Relaxed structures: Hg2STe

A uniaxial stress strained Hg2STe along [11-20]. Positive strain is tensile. Indices refer to the conventional cell of the ordered crystal (R3m). On the cubic axes of the simpler crystal in which S and Te aren't told apart, [11-20] is of the type <110>. The atoms and the rest of the lattice relaxed, so that the only stress is the imposed one.

Hg2STe (R3m), relaxed in optB88-vdW (CP2K):
{"group": "R3m", "cell": {"a": 4.491, "c": 22.155}, "sites": [["Hg", "3a", 0, 0, 0.5095], ["Hg", "3a", 0, 0, 0.9918], ["S", "3a", 0, 0, 0.6261], ["Te", "3a", 0, 0, 0.1226]]}

Hg2STe (R3m), -0.75% uniaxial strain along [11-20], relaxed in LDA (GPAW):
{"group": "Cm", "cell": {"a": 7.525, "b": 4.296, "c": 7.56, "beta": 109.75}, "sites": [["Hg", "2a", 0.0074, 0.5, 0.5261], ["Hg", "2a", 0.493, 0.5, 0.9782], ["S", "2a", 0.1268, 0.5, 0.8775], ["Te", "2a", 0.1227, 0, 0.3682]]}

Hg2STe (R3m), -0.75% uniaxial strain along [11-20], relaxed in optB88-vdW (CP2K):
{"group": "Cm", "cell": {"a": 7.81, "b": 4.457, "c": 7.86, "beta": 109.78}, "sites": [["Hg", "2a", 0.0079, 0.5, 0.5288], ["Hg", "2a", 0.4929, 0.5, 0.9758], ["S", "2a", 0.1274, 0.5, 0.878], ["Te", "2a", 0.1218, 0, 0.3674]]}

Hg2STe (R3m), +0.75% uniaxial strain along [11-20], relaxed in LDA (GPAW):
{"group": "Cm", "cell": {"a": 7.466, "b": 4.361, "c": 7.5, "beta": 108.98}, "sites": [["Hg", "2a", 0.0097, 0.5, 0.5252], ["Hg", "2a", 0.4922, 0.5, 0.9776], ["S", "2a", 0.1251, 0.5, 0.8782], ["Te", "2a", 0.1231, 0, 0.369]]}

Hg2STe (R3m), +0.75% uniaxial strain along [11-20], relaxed in optB88-vdW (CP2K):
{"group": "Cm", "cell": {"a": 7.745, "b": 4.525, "c": 7.793, "beta": 108.89}, "sites": [["Hg", "2a", 0.0091, 0, 0.0248], ["Hg", "2a", 0.4891, 0, 0.4719], ["S", "2a", 0.375, 0, 0.1214], ["Te", "2a", 0.3768, 0.5, 0.6319]]}

Hg2STe (R3m), +1.5% uniaxial strain along [11-20], relaxed in LDA (GPAW):
{"group": "Cm", "cell": {"a": 7.437, "b": 4.394, "c": 7.47, "beta": 108.57}, "sites": [["Hg", "2a", 0.0107, 0.5, 0.5247], ["Hg", "2a", 0.4917, 0.5, 0.9773], ["S", "2a", 0.1242, 0.5, 0.8785], ["Te", "2a", 0.1233, 0, 0.3695]]}

Hg2STe (R3m), +1.5% uniaxial strain along [11-20], relaxed in optB88-vdW (CP2K):
{"group": "Cm", "cell": {"a": 7.711, "b": 4.558, "c": 7.753, "beta": 108.28}, "sites": [["Hg", "2a", 0.015, 0.5, 0.5279], ["Hg", "2a", 0.4871, 0.5, 0.9749], ["S", "2a", 0.1219, 0.5, 0.8788], ["Te", "2a", 0.126, 0, 0.3683]]}

Hg2STe (R3m), +1.5% uniaxial strain along [11-20], other dimensions held, relaxed in LDA (GPAW) (doubtful):
{"group": "Cm", "cell": {"a": 7.497, "b": 4.394, "c": 7.529, "beta": 109.39}, "sites": [["Hg", "2a", 0.0066, 0, 0.0224], ["Hg", "2a", 0.4906, 0, 0.4756], ["S", "2a", 0.3749, 0, 0.1219], ["Te", "2a", 0.378, 0.5, 0.6301]]}

Hg2STe (R3m), +1.5% uniaxial strain along [11-20], other dimensions held, relaxed in optB88-vdW (CP2K):
{"group": "Cm", "cell": {"a": 7.778, "b": 4.558, "c": 7.827, "beta": 109.35}, "sites": [["Hg", "2a", 0.0071, 0, 0.0249], ["Hg", "2a", 0.4901, 0, 0.4726], ["S", "2a", 0.3743, 0, 0.1214], ["Te", "2a", 0.3786, 0.5, 0.6311]]}
